Crystal record: PtSi4C4Sn (R3m)

This crystal was derived from GeSi4C4Sn (R3m; itself made from SiC by substitution) by replacing Ge by Pt.

Method
rev-vdW-DF2: plane-wave DFT (VASP), gave the structure
LAK: meta-GGA DFT (VASP), at the rev-vdW-DF2 geometry

Computing times, on virtual CPUs of a shared server
Method | k-points | One run
rev-vdW-DF2 (VASP) | 11×11×11 | 3 min on 4 CPUs
LAK (VASP) | 11×11×11 | 9.5 min on 4 CPUs
One run is the wall time to compute the 10-atom cell from scratch, at fixed geometry with those k-points, plus any analysis of its bands, orbitals and charges, which differs between methods.

Spin-orbit coupling is left out of the properties listed below, though the crystal holds Pt. The formation energy's elemental references include diamond-cubic C.

Structure
The crystal is trigonal (R3m). Its primitive cell in POSCAR format:
PtSi4C4Sn
1.0
3.0931 0 0
-1.5466 -2.6787 0
0 1.7858 -14.9417
C Si Pt Sn
4 4 1 1
Direct
0.8497 0.6994 0.5491
0.4043 0.8086 0.2129
0.1275 0.255 0.3825
0.0146 0.0292 0.0438
0.6668 0.3337 0.0005
0.4466 0.8932 0.3398
0.1698 0.3396 0.5094
0.0568 0.1137 0.1705
0.614 0.2281 0.8421
0.8998 0.7995 0.6993

Properties
Property | rev-vdW-DF2 | LAK
Band gap (eV) | 0.20 | 0.46
Formation energy (eV/atom) | −0.149 | n/a
Volume per atom (Å³) | 12.38 | n/a